Relaxed structures: Ti3InN2

One point defect at a time was put into Ti3InN2: In-on-Ti antisite (6-fold site); H interstitial. The perfect cell has 48 atoms. Its lattice was held, and the atoms relaxed.

Ti3InN2 (P63/mmc), relaxed in r2SCAN+D3(BJ)+SOC:
{"group": "P6_3/mmc", "cell": {"a": 3.036, "c": 18.75}, "sites": [["In", "2b", 0, 0, 0.25], ["N", "4f", "1/3", "2/3", 0.5659], ["Ti", "2a", 0, 0, 0], ["Ti", "4f", "1/3", "2/3", 0.1231]]}

A neutral In-on-Ti antisite (6-fold site) in Ti3InN2 (P63/mmc), 48-atom cell, relaxed in r2SCAN:
{"group": "P-3m1", "cell": {"a": 6.104, "c": 18.849}, "sites": [["In", "1a", 0, 0, 0], ["In", "2c", 0, 0, 0.2512], ["In", "6i", 0.0004, 0.5002, 0.252], ["N", "2d", "1/3", "2/3", 0.0651], ["N", "2d", "1/3", "2/3", 0.4343], ["N", "6i", 0.1667, 0.3333, 0.5656], ["N", "6i", 0.171, 0.342, 0.9315], ["Ti", "1b", 0, 0, 0.5], ["Ti", "2d", "1/3", "2/3", 0.6218], ["Ti", "2d", "1/3", "2/3", 0.8728], ["Ti", "3e", 0, 0.5, 0], ["Ti", "3f", 0, 0.5, 0.5], ["Ti", "6i", 0.1666, 0.3333, 0.3782], ["Ti", "6i", 0.1693, 0.3387, 0.1256]]}

A neutral In-on-Ti antisite (6-fold site) in Ti3InN2 (P63/mmc), 48-atom cell, relaxed in PBEsol:
{"group": "P-3m1", "cell": {"a": 6.068, "c": 18.684}, "sites": [["In", "1a", 0, 0, 0], ["In", "2c", 0, 0, 0.2512], ["In", "6i", 0.0005, 0.5002, 0.2521], ["N", "2d", "1/3", "2/3", 0.0654], ["N", "2d", "1/3", "2/3", 0.4342], ["N", "6i", 0.1667, 0.3334, 0.5657], ["N", "6i", 0.1712, 0.3424, 0.9309], ["Ti", "1b", 0, 0, 0.5], ["Ti", "2d", "1/3", "2/3", 0.6214], ["Ti", "2d", "1/3", "2/3", 0.8729], ["Ti", "3e", 0, 0.5, 0], ["Ti", "3f", 0, 0.5, 0.5], ["Ti", "6i", 0.1666, 0.3332, 0.3786], ["Ti", "6i", 0.1693, 0.3386, 0.1253]]}

A neutral In-on-Ti antisite (6-fold site) in Ti3InN2 (P63/mmc), 48-atom cell, relaxed in r2SCAN+D3(BJ)+SOC:
{"group": "P-3m1", "cell": {"a": 6.072, "c": 18.75}, "sites": [["In", "1a", 0, 0, 0], ["In", "2c", 0, 0, 0.2512], ["In", "6i", 0.0005, 0.5002, 0.2521], ["N", "2d", "1/3", "2/3", 0.0652], ["N", "2d", "1/3", "2/3", 0.4343], ["N", "6i", 0.1667, 0.3334, 0.5656], ["N", "6i", 0.1711, 0.3421, 0.9314], ["Ti", "1b", 0, 0, 0.5], ["Ti", "2d", "1/3", "2/3", 0.6223], ["Ti", "2d", "1/3", "2/3", 0.8722], ["Ti", "3e", 0, 0.5, 0], ["Ti", "3f", 0, 0.5, 0.5], ["Ti", "6i", 0.1666, 0.3332, 0.3778], ["Ti", "6i", 0.1692, 0.3385, 0.1261]]}

A neutral H interstitial in Ti3InN2 (P63/mmc), 48-atom cell, relaxed in r2SCAN:
{"group": "P3m1", "cell": {"a": 6.104, "c": 18.849}, "sites": [["H", "1a", 0, 0, 0.674], ["In", "1b", "1/3", "2/3", 0.2499], ["In", "1b", "1/3", "2/3", 0.7496], ["In", "3d", 0.3334, 0.1667, 0.2499], ["In", "3d", 0.3426, 0.1713, 0.7532], ["N", "1a", 0, 0, 0.5587], ["N", "1a", 0, 0, 0.9351], ["N", "1c", "2/3", "1/3", 0.0666], ["N", "1c", "2/3", "1/3", 0.4336], ["N", "3d", 0.0004, 0.5002, 0.5659], ["N", "3d", 0.0016, 0.5008, 0.9352], ["N", "3d", 0.1666, 0.3332, 0.4338], ["N", "3d", 0.1667, 0.3334, 0.0664], ["Ti", "1a", 0, 0, 0.1232], ["Ti", "1a", 0, 0, 0.3765], ["Ti", "1b", "1/3", "2/3", 0.0008], ["Ti", "1b", "1/3", "2/3", 0.4997], ["Ti", "1c", "2/3", "1/3", 0.6226], ["Ti", "1c", "2/3", "1/3", 0.8802], ["Ti", "3d", 0.0006, 0.5003, 0.3766], ["Ti", "3d", 0.1629, 0.3257, 0.6237], ["Ti", "3d", 0.1664, 0.3328, 0.8777], ["Ti", "3d", 0.3321, 0.1661, 0.0008], ["Ti", "3d", 0.3337, 0.1669, 0.499], ["Ti", "3d", 0.5, 0.0001, 0.1231]]}

A neutral H interstitial in Ti3InN2 (P63/mmc), 48-atom cell, relaxed in PBEsol:
{"group": "P3m1", "cell": {"a": 6.068, "c": 18.684}, "sites": [["H", "1a", 0, 0, 0.6745], ["In", "1b", "1/3", "2/3", 0.2498], ["In", "1b", "1/3", "2/3", 0.7496], ["In", "3d", 0.3335, 0.1667, 0.2499], ["In", "3d", 0.3421, 0.171, 0.7531], ["N", "1a", 0, 0, 0.5593], ["N", "1a", 0, 0, 0.9348], ["N", "1c", "2/3", "1/3", 0.0667], ["N", "1c", "2/3", "1/3", 0.4333], ["N", "3d", 0.0003, 0.5001, 0.5662], ["N", "3d", 0.0014, 0.5007, 0.935], ["N", "3d", 0.1665, 0.333, 0.4337], ["N", "3d", 0.1667, 0.3334, 0.0665], ["Ti", "1a", 0, 0, 0.1227], ["Ti", "1a", 0, 0, 0.3769], ["Ti", "1b", "1/3", "2/3", 0.0007], ["Ti", "1b", "1/3", "2/3", 0.4997], ["Ti", "1c", "2/3", "1/3", 0.6223], ["Ti", "1c", "2/3", "1/3", 0.8803], ["Ti", "3d", 0.0007, 0.5003, 0.377], ["Ti", "3d", 0.1632, 0.3264, 0.6232], ["Ti", "3d", 0.1665, 0.333, 0.8781], ["Ti", "3d", 0.3323, 0.1661, 0.0007], ["Ti", "3d", 0.334, 0.167, 0.4991], ["Ti", "3d", 0.5, 0.0001, 0.1227]]}

A neutral H interstitial in Ti3InN2 (P63/mmc), 48-atom cell, relaxed in r2SCAN+D3(BJ)+SOC:
{"group": "P3m1", "cell": {"a": 6.072, "c": 18.75}, "sites": [["H", "1a", 0, 0, 0.6744], ["In", "1b", "1/3", "2/3", 0.2498], ["In", "1b", "1/3", "2/3", 0.7496], ["In", "3d", 0.3334, 0.1667, 0.2499], ["In", "3d", 0.3426, 0.1713, 0.7531], ["N", "1a", 0, 0, 0.559], ["N", "1a", 0, 0, 0.935], ["N", "1c", "2/3", "1/3", 0.0667], ["N", "1c", "2/3", "1/3", 0.4335], ["N", "3d", 0.0004, 0.5002, 0.566], ["N", "3d", 0.0015, 0.5008, 0.9352], ["N", "3d", 0.1666, 0.3332, 0.4338], ["N", "3d", 0.1667, 0.3334, 0.0664], ["Ti", "1a", 0, 0, 0.1236], ["Ti", "1a", 0, 0, 0.3761], ["Ti", "1b", "1/3", "2/3", 0.0008], ["Ti", "1b", "1/3", "2/3", 0.4997], ["Ti", "1c", "2/3", "1/3", 0.6231], ["Ti", "1c", "2/3", "1/3", 0.8797], ["Ti", "3d", 0.0006, 0.5003, 0.3761], ["Ti", "3d", 0.163, 0.3261, 0.6242], ["Ti", "3d", 0.1664, 0.3329, 0.8772], ["Ti", "3d", 0.3322, 0.1661, 0.0007], ["Ti", "3d", 0.3338, 0.1669, 0.499], ["Ti", "3d", 0.5, 0.0001, 0.1236]]}
